Relaxed structures: PtPdSi2

In PtPdSi2, one Pd atom in 8 was replaced by Ni or Au. All runs used one cell of 32 atoms, in which the atoms and the lattice relaxed.

PtPdSi2 (Pmn21), relaxed in PBE (VASP):
{"group": "Pmn2_1", "cell": {"a": 3.55, "b": 5.649, "c": 6.071}, "sites": [["Pd", "2a", 0, 0.2512, 0.6931], ["Pt", "2a", 0, 0.7494, 0.8071], ["Si", "2a", 0, 0.4265, 0.0783], ["Si", "2a", 0, 0.9333, 0.4215]]}

Ni substituting for Pd in PtPdSi2 (Pmn21), 1 in 8, relaxed in PBE (VASP):
32
Lattice="0 5.6272 6.0519 0 -5.6186 6.0439 7.0843 -5.6229 -0.004" pbc="T T T"
Si 3.552 -3.222 0.483
Pd 1.746 -1.413 1.174
Pt 5.338 -4.213 1.89
Si 0 -0.316 2.602
Si 1.775 -2.399 3.492
Si 5.34 -2.43 3.526
Pd 3.547 -4.212 4.192
Ni 0 1.425 4.2
Pt 3.53 -7.03 4.869
Pt 0 -1.389 4.869
Pt 3.554 -1.407 4.873
Pt 0 4.207 4.882
Si 5.382 -5.207 5.523
Si 1.703 0.416 5.527
Si 1.774 -5.238 5.579
Si 5.31 0.385 5.583
Si 0 2.332 6.434
Si 0 -3.214 6.522
Si 3.532 -3.218 6.531
Pd 5.315 -7.021 7.2
Pd 1.769 -1.398 7.204
Pd 5.338 -1.409 7.222
Pt 1.746 -4.208 7.937
Pt 5.314 -4.214 7.897
Pt 1.77 1.409 7.901
Si 3.544 -6 8.584
Si 0 -0.371 8.598
Si 3.541 -0.377 8.588
Si 5.309 -2.394 9.54
Si 1.744 -2.426 9.574
Pd 3.537 -4.208 10.24
Pd 0 1.423 10.246

Au substituting for Pd in PtPdSi2 (Pmn21), 1 in 8, relaxed in PBE (VASP):
32
Lattice="0 5.6722 6.067 0 -5.6824 6.0765 7.1337 -5.6773 0.0048" pbc="T T T"
Si 3.569 -3.261 0.476
Pd 1.807 -1.419 1.168
Pt 5.341 -4.249 1.863
Si 0 -0.434 2.527
Si 1.779 -2.425 3.516
Si 5.319 -2.386 3.499
Pd 3.545 -4.251 4.209
Au 0 1.409 4.217
Pt 3.582 -7.107 4.91
Pt 0 -1.472 4.904
Pt 3.552 -1.43 4.905
Pt 0 4.261 4.891
Si 1.779 -5.304 5.593
Si 5.294 -5.323 5.625
Si 1.84 0.354 5.62
Si 5.355 0.373 5.588
Si 3.564 -3.267 6.548
Si 0 -3.282 6.552
Si 0 2.476 6.605
Pd 1.776 -1.441 7.25
Pd 5.326 -1.424 7.24
Pd 5.357 -7.118 7.254
Pt 1.792 -4.254 7.935
Pt 5.352 -4.254 7.931
Pt 1.782 1.423 7.926
Si 3.572 -6.053 8.635
Si 0 -0.388 8.625
Si 3.561 -0.376 8.631
Si 1.815 -2.392 9.571
Si 5.355 -2.43 9.588
Pd 3.588 -4.256 10.281
Pd 0 1.405 10.27
